Relaxed structures: OsAs2

In OsAs2, every As atom was replaced by P or Sb. Each began in the structure of OsAs2, and the atoms and the lattice relaxed within its symmetry.

OsSb2 (Pnnm), relaxed in PBE (VASP):
{"group": "Pnnm", "cell": {"a": 6.011, "b": 6.759, "c": 3.253}, "sites": [["Os", "2a", 0, 0, 0], ["Sb", "4g", 0.1818, 0.3576, 0]]}

OsP2 (Pnnm), held on the lattice of OsAs2, relaxed in PBE (VASP):
{"group": "Pnnm", "cell": {"a": 5.477, "b": 6.255, "c": 3.051}, "sites": [["Os", "2a", 0, 0, 0], ["P", "4g", 0.1701, 0.3719, 0]]}
